Trigonal CaMgC2N4 from first principles

This crystal was built from MgCN2 (R-3m) by making a 1 + 1 superlattice of Mg and Zn (0001) planes, then replacing Zn by Ca.

PBEsol: plane-wave DFT (VASP), gave the structure
G0W0@r2SCAN: many-body GW (VASP), at the PBEsol geometry
PET-OMat-S: machine-learned potential, relaxed for itself

Computing times, on virtual CPUs of a shared Intel Xeon server
Method | k-points | One run
PBEsol (VASP) | 9×9×9 | 80 s on 1 CPU
r2SCAN (VASP) | 9×9×9 | 4.5 min on 2 CPUs
mBEEF (VASP) | 9×9×9 | 5.4 min on 2 CPUs
DD-r2SCANH (VASP) | 5×5×5 | 4.9 min on 16 CPUs
HSE06 (VASP) | 5×5×5 | 4.7 min on 16 CPUs
G0W0@r2SCAN (VASP) | 4×4×4 | 6 min on 16 CPUs
evGW0@r2SCAN (VASP) | 4×4×4 | 9.4 min on 16 CPUs
PET-OMat-S | n/a | under 1 s on 1 CPU
One run is the wall time to compute the 8-atom cell from scratch, at fixed geometry with those k-points, plus any analysis of its bands, orbitals and charges, which differs between methods. One run of DD-r2SCANH (VASP) leaves out the run for its permittivity. Semilocal runs correct the energies, forces and stresses of HSE06 (VASP) for a coarse k-mesh, and a single run's time leaves them out.

The G0W0@r2SCAN gap is rough, as its basis and k-mesh aren't fully converged. The formation energy's elemental references include diamond-cubic C.

The crystal is trigonal (R-3m). Its primitive cell in fractional coordinates:
a, b, c = 3.452, 3.452, 9.918 Å; α, β, γ = 90°, 79.98°, 120°
C 0.5076 0.7538 0.7387
C 0.4924 0.2462 0.2613
N 0.4231 0.7116 0.8653
N 0.4076 0.2038 0.3886
N 0.5924 0.7962 0.6114
N 0.5769 0.2884 0.1347
Ca 0 0 0
Mg 0 0.5 0.5

Ca has 6 N at 2.38 Å; Mg has 6 N at 2.27 Å.

At 0 K, PBEsol finds no imaginary vibration at the zone centre.

Property | Method and value
Band gap (eV) | PBEsol gives 3.40, G0W0@r2SCAN gives 5.94
Formation energy (eV/atom) | PBEsol gives −0.790, PET-OMat-S gives −0.808
Volume per atom (Å³) | PBEsol gives 12.53, PET-OMat-S gives 13.00
Mean static permittivity | PBEsol gives 8.9
Bulk modulus (GPa) | PBEsol gives 86, PET-OMat-S gives 77
Harmonic-mean electron mass (m_e) | PBEsol gives 0.821

In PBEsol the gap is indirect; the valence edge is mainly N p; the conduction edge is mainly Ca d and C p. The self-consistent evGW0@r2SCAN in the program VASP gives a band gap of 6.03 eV.